Relaxed structures: KCoF3

In KCoF3, every Co atom was replaced by Ni, Zn or Cd. Each began in the structure of KCoF3, and the atoms and the lattice relaxed within its symmetry.

KCoF3 (P4/mmm), spin-polarized, relaxed in PBE (Quantum ESPRESSO):
{"group": "P4/mmm", "cell": {"a": 4.077, "c": 8.287}, "sites": [["Co", "1c", 0.5, 0.5, 0], ["Co", "1d", 0.5, 0.5, 0.5], ["F", "2e", 0, 0.5, 0.5], ["F", "2f", 0, 0.5, 0], ["F", "2h", 0.5, 0.5, 0.25], ["K", "2g", 0, 0, 0.2501]]}

KNiF3 (P4/mmm), spin-polarized, relaxed in PBE (Quantum ESPRESSO):
{"group": "P4/mmm", "cell": {"a": 4.078, "c": 8.11}, "sites": [["F", "2e", 0, 0.5, 0.5], ["F", "2f", 0, 0.5, 0], ["F", "2h", 0.5, 0.5, 0.25], ["K", "2g", 0, 0, 0.25], ["Ni", "1c", 0.5, 0.5, 0], ["Ni", "1d", 0.5, 0.5, 0.5]]}

KNiF3 (P4/mmm), spin-polarized, relaxed in PBEsol (VASP):
{"group": "P4/mmm", "cell": {"a": 3.998, "c": 3.977}, "sites": [["F", "1c", 0.5, 0.5, 0], ["F", "2e", 0, 0.5, 0.5], ["K", "1a", 0, 0, 0], ["Ni", "1d", 0.5, 0.5, 0.5]]}

KCdF3 (P4/mmm), held on the lattice of KCoF3, relaxed in PBE (Quantum ESPRESSO):
{"group": "P4/mmm", "cell": {"a": 4.076, "c": 4.142}, "sites": [["Cd", "1d", 0.5, 0.5, 0.5], ["F", "1c", 0.5, 0.5, 0], ["F", "2e", 0, 0.5, 0.5], ["K", "1a", 0, 0, 0]]}

KCdF3 (P4/mmm), held on the lattice of KCoF3, relaxed in PBEsol (VASP):
{"group": "P4/mmm", "cell": {"a": 4.004, "c": 4.06}, "sites": [["Cd", "1d", 0.5, 0.5, 0.5], ["F", "1c", 0.5, 0.5, 0], ["F", "2e", 0, 0.5, 0.5], ["K", "1a", 0, 0, 0]]}
